Computed properties of Ba2GaVO6 (Pmm2)

The starting structure is that of PbTiO3 (P4mm), with Ti replaced by equal parts of Ga and V and Pb replaced by Ba in one ordered arrangement.

The geometry is from PBE (420 eV cutoff) under symmetry constraints. Single-point runs followed with the hybrid HSE06. Values from the machine-learned potential PET-OMAD-S follow a separate relaxation.

Computing times, on virtual CPUs of a shared Intel Xeon (Granite Rapids) server
Method | k-points | One run
PBE | 8×4×7 | 49 s on 1 CPU
r2SCAN | 8×4×7 | 1.9 min on 1 CPU
HSE06 | 4×2×4 | 4.6 min on 1 CPU
PET-OMAD-S | n/a | under 1 s on 1 CPU
One run is the wall time to compute the 10-atom cell from scratch, at fixed geometry with those k-points, plus any analysis of its bands, orbitals and charges, which differs between methods.

A machine-learned potential finds that this structure, once disturbed, distorts and gains at least 23 meV per atom. The HSE06 k-mesh misses a band edge, which was reached by a step of 0.16 eV along the PBE bands.

data_Ba2GaVO6
_symmetry_space_group_name_H-M 'Pmm2'
_symmetry_Int_Tables_number 25
_cell_length_a 3.912
_cell_length_b 8.047
_cell_length_c 4.172
_cell_angle_alpha 90
_cell_angle_beta 90
_cell_angle_gamma 90
loop_
_atom_site_label
_atom_site_fract_x
_atom_site_fract_y
_atom_site_fract_z
O1 0.5 0.2746 0.4777
O2 0 0 0.4622
O3 0.5 0 0.9666
O4 0 0.5 0.4674
O5 0.5 0.5 0.0037
V1 0.5 0.5 0.408
Ga1 0.5 0 0.4561
Ba1 0 0.2374 0.9502

V has 5 O at 1.69 to 1.97 Å; Ga has 6 O at 1.96 to 2.21 Å.

Band gap (eV): PBE gives 1.01, HSE06 gives 2.28
Formation energy (eV/atom): PBE gives −2.459
Volume per atom (Å³): PBE gives 13.13, PET-OMAD-S gives 12.55

In PBE the gap is indirect; the valence edge is mainly O p; the conduction edge is mainly V d.

At 0 K, PET-OMAD-S finds it unstable, with imaginary vibration at the zone centre (down to 359i cm⁻¹).